Relaxed structures: AlInGa4P4As2

Films of AlInGa4P4As2 with (010) faces were cut to different thicknesses. Each has the bulk's composition, and bare surfaces. Indices refer to the conventional cell of the ordered crystal (Cm). The in-plane lattice was held at the bulk's, and all atoms relaxed.

The (010) surface of AlInGa4P4As2 (Cm), 5.9 Å film, relaxed in PBEsol:
12
Lattice="6.8381 0 0 -2.2998 6.4399 0 0 0 17.194" pbc="T T F"
P 2.23 0.838 6.277
P 4.554 4.019 6.457
Ga 2.465 3.065 6.936
Ga -2.088 6.308 6.936
In 3.176 0.171 8.597
As 5.646 0.973 8.597
Al 5.417 3.411 8.597
As 0.952 4.015 8.597
Ga 2.465 3.065 10.258
Ga -2.088 6.308 10.258
P 4.554 4.019 10.737
P 2.23 0.838 10.917

The (010) surface of AlInGa4P4As2 (Cm), 11.9 Å film, relaxed in PBEsol:
24
Lattice="6.8381 0 0 -2.2998 6.4399 0 0 0 23.1249" pbc="T T F"
P 2.268 0.809 6.229
P 4.592 3.992 6.469
Ga 2.53 2.999 6.993
Ga -2.002 6.266 7.01
In 3.293 0.093 8.466
Al 5.533 3.326 8.533
As 1.042 3.96 8.627
As 5.736 0.902 8.658
P 2.172 0.888 10.632
P 4.467 4.074 10.551
Ga 6.797 0.023 10.706
Ga 2.226 3.258 10.669
Ga 5.647 3.243 12.419
Ga 3.376 0.038 12.456
P 1.022 4.108 12.493
P 5.616 0.854 12.573
As 2.192 0.74 14.498
As 4.586 4.122 14.467
Al 6.683 0.106 14.592
In 2.143 3.313 14.659
Ga -0.852 3.046 16.115
Ga 1.38 6.219 16.132
P 5.742 0.772 16.656
P 1.118 4.029 16.895

The (010) surface of AlInGa4P4As2 (Cm), 17.8 Å film, relaxed in PBEsol:
36
Lattice="6.8381 0 0 -2.2998 6.4399 0 0 0 29.0557" pbc="T T F"
P 2.295 0.785 6.233
P 4.622 3.973 6.481
Ga 2.556 2.979 6.98
Ga -1.979 6.25 7.012
In 3.313 0.079 8.477
Al 5.554 3.311 8.551
As 1.063 3.944 8.601
As 5.757 0.886 8.66
P 2.194 0.873 10.644
Ga 2.25 3.241 10.633
P 4.492 4.056 10.575
Ga 6.819 0.007 10.703
P 1.032 4.103 12.434
Ga 3.39 0.025 12.482
Ga 5.666 3.234 12.462
P 5.629 0.843 12.565
Al 6.736 0.066 14.528
As 2.241 0.714 14.528
In 2.179 3.289 14.528
As 4.636 4.079 14.528
P 5.629 0.843 16.491
Ga 3.39 0.025 16.574
Ga 5.666 3.234 16.593
P 1.032 4.103 16.622
Ga 6.819 0.007 18.352
P 2.194 0.873 18.412
Ga 2.25 3.241 18.423
P 4.492 4.056 18.48
As 5.757 0.886 20.396
Al 5.554 3.311 20.505
As 1.063 3.944 20.454
In 3.313 0.079 20.578
Ga -1.979 6.25 22.044
Ga 2.556 2.979 22.076
P 4.622 3.973 22.575
P 2.295 0.785 22.823
